Relaxed structures: NaO4I

Films of NaO4I with (001) faces were cut to different thicknesses. Each has the bulk's composition, and bare surfaces. The in-plane lattice was held at the bulk's, and all atoms relaxed.

The (001) surface of NaO4I (C2/c), 5.9 Å film, relaxed in r2SCAN (VASP):
12
Lattice="5.3037 -0.0013 0 -0.0028 5.3034 0 0 0 17.8794" pbc="T T F"
O 1.765 1.464 6.467
O 3.536 3.838 6.467
I 2.65 2.651 7.434
Na 0 0 7.64
O 3.89 1.776 8.385
O 1.411 3.526 8.385
O 1.413 0.874 9.495
O 3.888 4.428 9.495
Na -0.001 2.652 10.24
I 2.652 -0.001 10.445
O 3.537 1.186 11.413
O 1.763 4.116 11.413

The (001) surface of NaO4I (C2/c), 5.9 Å film, relaxed in PBEsol (VASP):
12
Lattice="5.3405 0.0005 0 -0.0011 5.3399 0 0 0 17.8794" pbc="T T F"
O 1.775 1.493 6.476
O 3.564 3.848 6.476
I 2.67 2.67 7.469
Na 0 0 7.602
O 3.917 1.77 8.417
O 1.423 3.57 8.417
O 1.423 0.9 9.463
O 3.916 4.44 9.463
Na -0.001 2.67 10.277
I 2.67 0 10.41
O 3.565 1.178 11.403
O 1.775 4.163 11.403

The (001) surface of NaO4I (C2/c), 8.8 Å film, relaxed in r2SCAN (VASP):
18
Lattice="5.3037 -0.0013 0 -0.0028 5.3034 0 0 0 20.8107" pbc="T T F"
O 1.766 1.464 6.448
O 3.535 3.838 6.448
I 2.65 2.651 7.417
Na 0 0 7.615
O 3.883 1.785 8.383
O 1.418 3.517 8.383
O 1.393 0.83 9.461
O 3.908 4.472 9.461
I 2.652 -0.001 10.405
Na -0.001 2.652 10.403
O 3.483 1.258 11.35
O 1.818 4.044 11.35
O 0.866 1.231 12.428
O 4.435 4.071 12.428
Na 2.65 2.651 13.196
I 0 0 13.394
O 4.117 0.884 14.364
O 1.184 4.418 14.364

The (001) surface of NaO4I (C2/c), 8.8 Å film, relaxed in PBEsol (VASP):
18
Lattice="5.3405 0.0005 0 -0.0011 5.3399 0 0 0 20.8107" pbc="T T F"
O 1.781 1.486 6.458
O 3.558 3.854 6.458
I 2.67 2.67 7.45
Na 0 0 7.59
O 3.914 1.788 8.414
O 1.426 3.552 8.414
O 1.413 0.849 9.448
O 3.926 4.491 9.448
I 2.67 0 10.405
Na -0.001 2.67 10.406
O 3.519 1.257 11.363
O 1.82 4.083 11.363
O 0.882 1.244 12.396
O 4.458 4.096 12.396
Na 2.67 2.67 13.22
I 0 0 13.361
O 4.156 0.889 14.353
O 1.183 4.451 14.353

The (001) surface of NaO4I (C2/c), 11.7 Å film, relaxed in r2SCAN (VASP):
24
Lattice="5.3037 -0.0013 0 -0.0028 5.3034 0 0 0 23.7417" pbc="T T F"
O 1.767 1.465 6.43
O 3.534 3.837 6.43
I 2.65 2.651 7.403
Na 0 0 7.58
O 3.884 1.784 8.367
O 1.417 3.518 8.367
O 1.391 0.829 9.437
O 3.91 4.473 9.437
I 2.652 -0.001 10.382
Na -0.001 2.652 10.387
O 3.469 1.252 11.345
O 1.832 4.05 11.345
O 0.818 1.252 12.397
O 4.483 4.05 12.397
I 0 0 13.36
Na 2.65 2.651 13.354
O 4.043 0.828 14.305
O 1.258 4.474 14.305
O 1.232 1.785 15.375
O 4.069 3.517 15.375
Na 2.652 -0.001 16.162
I -0.001 2.652 16.339
O 4.419 1.465 17.311
O 0.882 3.838 17.311

The (001) surface of NaO4I (C2/c), 11.7 Å film, relaxed in PBEsol (VASP):
24
Lattice="5.3405 0.0005 0 -0.0011 5.3399 0 0 0 23.7417" pbc="T T F"
O 1.778 1.49 6.448
O 3.561 3.85 6.448
I 2.67 2.67 7.442
Na 0 0 7.579
O 3.91 1.785 8.408
O 1.429 3.555 8.408
O 1.407 0.846 9.433
O 3.933 4.494 9.433
I 2.67 0 10.386
Na -0.001 2.67 10.404
O 3.499 1.255 11.361
O 1.841 4.086 11.361
O 0.829 1.254 12.38
O 4.511 4.086 12.38
Na 2.67 2.67 13.338
I 0 0 13.356
O 4.077 0.847 14.309
O 1.263 4.494 14.309
O 1.24 1.785 15.334
O 4.099 3.555 15.334
Na 2.67 0 16.163
I -0.001 2.67 16.3
O 4.448 1.49 17.294
O 0.891 3.85 17.294
